Relaxed structures: BiNbSe4

Biaxial strain was applied to BiNbSe4 in the (0001) plane. Positive strain is tensile. The atoms and the rest of the lattice relaxed, so that the only stress is the imposed one.

BiNbSe4 (P-6m2), -1.2% biaxial strain in the (0001) plane, relaxed in PBE+D3(BJ) (VASP):
{"group": "P-6m2", "cell": {"a": 3.523, "c": 13.229}, "sites": [["Bi", "1c", "1/3", "2/3", 0], ["Nb", "1f", "2/3", "1/3", 0.5], ["Se", "2h", "1/3", "2/3", 0.3755], ["Se", "2i", "2/3", "1/3", 0.1547]]}

BiNbSe4 (P-6m2), -2.4% biaxial strain in the (0001) plane, relaxed in PBE+D3(BJ) (VASP) (doubtful):
{"group": "P-6m2", "cell": {"a": 3.48, "c": 13.325}, "sites": [["Bi", "1c", "1/3", "2/3", 0], ["Nb", "1f", "2/3", "1/3", 0.5], ["Se", "2h", "1/3", "2/3", 0.3753], ["Se", "2i", "2/3", "1/3", 0.1555]]}

BiNbSe4 (P-6m2), -3.6% biaxial strain in the (0001) plane, relaxed in PBE+D3(BJ) (VASP):
{"group": "P-6m2", "cell": {"a": 3.437, "c": 13.411}, "sites": [["Bi", "1c", "1/3", "2/3", 0], ["Nb", "1f", "2/3", "1/3", 0.5], ["Se", "2h", "1/3", "2/3", 0.375], ["Se", "2i", "2/3", "1/3", 0.1575]]}

BiNbSe4 (P-6m2), -3.6% biaxial strain in the (0001) plane, other dimensions held, relaxed in PBE+D3(BJ) (VASP):
{"group": "P-6m2", "cell": {"a": 3.437, "c": 13.091}, "sites": [["Bi", "1c", "1/3", "2/3", 0], ["Nb", "1f", "2/3", "1/3", 0.5], ["Se", "2h", "1/3", "2/3", 0.3724], ["Se", "2i", "2/3", "1/3", 0.16]]}
